Relaxed structures: Cr2GaC

Films of Cr2GaC with (10-10) faces were cut to different thicknesses. Each has the bulk's composition, and bare surfaces. Indices refer to the conventional cell of the ordered crystal (P63/mmc). The in-plane lattice was held at the bulk's, and all atoms relaxed.

The (10-10) surface of Cr2GaC (P63/mmc), 4.9 Å film, spin-polarized, relaxed in PBEsol:
16
Lattice="2.8307 0 0 0 12.3855 0 0 0 17.0857" pbc="T T F"
Ga 0 9.289 5.209
C 1.415 0.586 7.331
C 1.415 5.607 7.331
Cr 0 1.9 7.413
Cr 0 4.293 7.413
Ga 1.415 9.289 7.508
Cr 0 6.901 7.733
Cr 0 11.677 7.733
Cr 1.415 0.708 9.352
Cr 1.415 5.484 9.352
Ga 0 3.096 9.577
Cr 1.415 8.093 9.673
Cr 1.415 10.485 9.673
C 0 6.779 9.755
C 0 11.799 9.755
Ga 1.415 3.096 11.877

The (10-10) surface of Cr2GaC (P63/mmc), 7.4 Å film, spin-polarized, relaxed in PBEsol:
24
Lattice="2.8307 0 0 0 12.3855 0 0 0 19.5371" pbc="T T F"
Ga 0 9.289 6.558
Cr 0 1.157 6.658
Cr 0 5.036 6.658
C 1.415 6.213 7.195
C 1.415 12.366 7.195
Ga 0 3.096 8.14
Cr 0 7.184 8.098
Cr 0 11.395 8.098
Ga 1.415 9.289 8.935
Cr 1.415 1.04 8.965
Cr 1.415 5.153 8.965
C 0 0 9.769
C 0 6.193 9.769
Ga 1.415 3.096 10.602
Cr 1.415 7.233 10.572
Cr 1.415 11.345 10.572
Cr 0 0.991 11.439
Cr 0 5.202 11.439
Ga 0 9.289 11.397
C 1.415 0.02 12.343
C 1.415 6.173 12.343
Cr 0 7.35 12.879
Cr 0 11.229 12.879
Ga 0 3.096 12.979

The (10-10) surface of Cr2GaC (P63/mmc), 9.8 Å film, spin-polarized, relaxed in PBEsol:
32
Lattice="2.8307 0 0 0 12.3855 0 0 0 21.9886" pbc="T T F"
Ga 0 9.289 6.506
Cr 0 1.139 6.658
Cr 0 5.054 6.658
C 1.415 6.23 7.2
C 1.415 12.349 7.2
Ga 0 3.096 8.109
Cr 0 7.196 8.1
Cr 0 11.383 8.1
Ga 1.415 9.289 8.896
Cr 1.415 1.032 8.974
Cr 1.415 5.16 8.974
C 0 6.212 9.766
C 0 12.367 9.766
Ga 1.415 3.096 10.556
Cr 1.415 7.249 10.603
Cr 1.415 11.329 10.603
Cr 0 1.057 11.386
Cr 0 5.136 11.386
Ga 0 9.289 11.433
C 1.415 0.019 12.223
C 1.415 6.174 12.223
Cr 0 7.225 13.014
Cr 0 11.353 13.014
Ga 0 3.096 13.093
Cr 1.415 1.003 13.888
Cr 1.415 5.19 13.888
Ga 1.415 9.289 13.879
C 0 0.037 14.789
C 0 6.156 14.789
Cr 1.415 7.331 15.331
Cr 1.415 11.247 15.331
Ga 1.415 3.096 15.483

The (10-10) surface of Cr2GaC (P63/mmc), 12.3 Å film, spin-polarized, relaxed in PBEsol:
40
Lattice="2.8307 0 0 0 12.3855 0 0 0 24.44" pbc="T T F"
Ga 0 9.289 6.503
Cr 0 1.14 6.663
Cr 0 5.052 6.663
C 1.415 6.231 7.197
C 1.415 12.347 7.197
Ga 0 3.096 8.105
Cr 0 7.201 8.095
Cr 0 11.377 8.095
Ga 1.415 9.289 8.882
Cr 1.415 1.023 8.976
Cr 1.415 5.17 8.976
C 0 6.224 9.772
C 0 12.355 9.772
Ga 1.415 3.096 10.532
Cr 1.415 7.27 10.6
Cr 1.415 11.308 10.6
Cr 0 1.04 11.394
Cr 0 5.152 11.394
Ga 0 9.289 11.422
C 1.415 0 12.22
C 1.415 6.193 12.22
Ga 0 3.096 13.018
Cr 0 7.233 13.046
Cr 0 11.345 13.046
Cr 1.415 1.078 13.84
Cr 1.415 5.115 13.84
Ga 1.415 9.289 13.908
C 0 0.031 14.668
C 0 6.162 14.668
Cr 1.415 7.215 15.464
Cr 1.415 11.363 15.464
Ga 1.415 3.096 15.558
Cr 0 1.009 16.345
Cr 0 5.184 16.345
Ga 0 9.289 16.335
C 1.415 0.038 17.243
C 1.415 6.154 17.243
Cr 0 7.333 17.777
Cr 0 11.245 17.777
Ga 0 3.096 17.937
